Relaxed structures: Rb4HClBr2

In Rb4HClBr2, every Cl atom was replaced by F or I. Each began in the structure of Rb4HClBr2, and the atoms and the lattice relaxed within its symmetry.

Rb4HClBr2 (P2/m), relaxed in r2SCAN (our DFT code):
{"group": "P2/m", "cell": {"a": 8.154, "b": 4.709, "c": 8.182, "beta": 109.33}, "sites": [["Br", "1f", 0, 0.5, 0.5], ["Br", "1g", 0.5, 0, 0.5], ["Cl", "1e", 0.5, 0.5, 0], ["H", "1a", 0, 0, 0], ["Rb", "2m", 0.2477, 0, 0.7684], ["Rb", "2n", 0.2358, 0.5, 0.228]]}

Rb4HClBr2 (P2/m), relaxed in r2SCAN+rVV10 (our DFT code):
{"group": "P2/m", "cell": {"a": 8.067, "b": 4.656, "c": 8.094, "beta": 109.32}, "sites": [["Br", "1f", 0, 0.5, 0.5], ["Br", "1g", 0.5, 0, 0.5], ["Cl", "1e", 0.5, 0.5, 0], ["H", "1a", 0, 0, 0], ["Rb", "2m", 0.2473, 0, 0.7692], ["Rb", "2n", 0.2347, 0.5, 0.2268]]}

Rb4HClBr2 (P2/m), relaxed in SCAN+rVV10 (VASP):
{"group": "P2/m", "cell": {"a": 8.058, "b": 4.662, "c": 8.089, "beta": 109.37}, "sites": [["Br", "1f", 0, 0.5, 0.5], ["Br", "1g", 0.5, 0, 0.5], ["Cl", "1e", 0.5, 0.5, 0], ["H", "1a", 0, 0, 0], ["Rb", "2m", 0.2473, 0, 0.7696], ["Rb", "2n", 0.2352, 0.5, 0.2273]]}

Rb4HClBr2 (P2/m), relaxed in N12-SX (VASP):
{"group": "P2/m", "cell": {"a": 8.153, "b": 4.711, "c": 8.192, "beta": 109.3}, "sites": [["Br", "1f", 0, 0.5, 0.5], ["Br", "1g", 0.5, 0, 0.5], ["Cl", "1e", 0.5, 0.5, 0], ["H", "1a", 0, 0, 0], ["Rb", "2m", 0.2472, 0, 0.7689], ["Rb", "2n", 0.2352, 0.5, 0.2275]]}

Rb4HClBr2 (P2/m), relaxed in optB88-vdW (SIESTA):
{"group": "P2/m", "cell": {"a": 8.099, "b": 4.677, "c": 8.151, "beta": 109.27}, "sites": [["Br", "1f", 0, 0.5, 0.5], ["Br", "1g", 0.5, 0, 0.5], ["Cl", "1e", 0.5, 0.5, 0], ["H", "1a", 0, 0, 0], ["Rb", "2m", 0.2469, 0, 0.7694], ["Rb", "2n", 0.234, 0.5, 0.2262]]}

Rb4HFBr2 (P2/m), relaxed in PBEsol (our DFT code):
{"group": "P2/m", "cell": {"a": 7.644, "b": 4.421, "c": 7.834, "beta": 108.92}, "sites": [["Br", "1f", 0, 0.5, 0.5], ["Br", "1g", 0.5, 0, 0.5], ["F", "1e", 0.5, 0.5, 0], ["H", "1a", 0, 0, 0], ["Rb", "2m", 0.2699, 0, 0.7922], ["Rb", "2n", 0.2446, 0.5, 0.2098]]}

Rb4HFBr2 (P2/m), relaxed in HSE06 (our DFT code):
{"group": "P2/m", "cell": {"a": 7.795, "b": 4.51, "c": 7.96, "beta": 108.98}, "sites": [["Br", "1f", 0, 0.5, 0.5], ["Br", "1g", 0.5, 0, 0.5], ["F", "1e", 0.5, 0.5, 0], ["H", "1a", 0, 0, 0], ["Rb", "2m", 0.2694, 0, 0.7909], ["Rb", "2n", 0.2449, 0.5, 0.2109]]}

Rb4HIBr2 (P2/m), relaxed in PBEsol (our DFT code):
{"group": "P2/m", "cell": {"a": 8.343, "b": 4.837, "c": 8.412, "beta": 109.33}, "sites": [["Br", "1e", 0.5, 0.5, 0], ["Br", "1g", 0.5, 0, 0.5], ["H", "1a", 0, 0, 0], ["I", "1f", 0, 0.5, 0.5], ["Rb", "2m", 0.2502, 0, 0.7728], ["Rb", "2n", 0.2439, 0.5, 0.233]]}

Rb4HIBr2 (P2/m), relaxed in r2SCAN+rVV10 (our DFT code):
{"group": "P2/m", "cell": {"a": 8.371, "b": 4.845, "c": 8.421, "beta": 109.36}, "sites": [["Br", "1e", 0.5, 0.5, 0], ["Br", "1g", 0.5, 0, 0.5], ["H", "1a", 0, 0, 0], ["I", "1f", 0, 0.5, 0.5], ["Rb", "2m", 0.2514, 0, 0.7727], ["Rb", "2n", 0.2425, 0.5, 0.2311]]}

Rb4HIBr2 (P2/m), relaxed in SCAN+rVV10 (VASP):
{"group": "P2/m", "cell": {"a": 8.375, "b": 4.84, "c": 8.428, "beta": 109.32}, "sites": [["Br", "1e", 0.5, 0.5, 0], ["Br", "1g", 0.5, 0, 0.5], ["H", "1a", 0, 0, 0], ["I", "1f", 0, 0.5, 0.5], ["Rb", "2m", 0.2521, 0, 0.7716], ["Rb", "2n", 0.2418, 0.5, 0.2301]]}

Rb4HIBr2 (P2/m), relaxed in HSE06 (our DFT code):
{"group": "P2/m", "cell": {"a": 8.5, "b": 4.929, "c": 8.558, "beta": 109.31}, "sites": [["Br", "1e", 0.5, 0.5, 0], ["Br", "1g", 0.5, 0, 0.5], ["H", "1a", 0, 0, 0], ["I", "1f", 0, 0.5, 0.5], ["Rb", "2m", 0.2497, 0, 0.7726], ["Rb", "2n", 0.2441, 0.5, 0.2335]]}

Rb4HIBr2 (P2/m), relaxed in N12-SX (VASP):
{"group": "P2/m", "cell": {"a": 8.452, "b": 4.906, "c": 8.518, "beta": 109.31}, "sites": [["Br", "1e", 0.5, 0.5, 0], ["Br", "1g", 0.5, 0, 0.5], ["H", "1a", 0, 0, 0], ["I", "1f", 0, 0.5, 0.5], ["Rb", "2m", 0.2495, 0, 0.7735], ["Rb", "2n", 0.2434, 0.5, 0.2325]]}

Rb4HIBr2 (P2/m), relaxed in optB88-vdW (SIESTA):
{"group": "P2/m", "cell": {"a": 8.398, "b": 4.866, "c": 8.461, "beta": 109.35}, "sites": [["Br", "1e", 0.5, 0.5, 0], ["Br", "1g", 0.5, 0, 0.5], ["H", "1a", 0, 0, 0], ["I", "1f", 0, 0.5, 0.5], ["Rb", "2m", 0.25, 0, 0.773], ["Rb", "2n", 0.2416, 0.5, 0.2306]]}
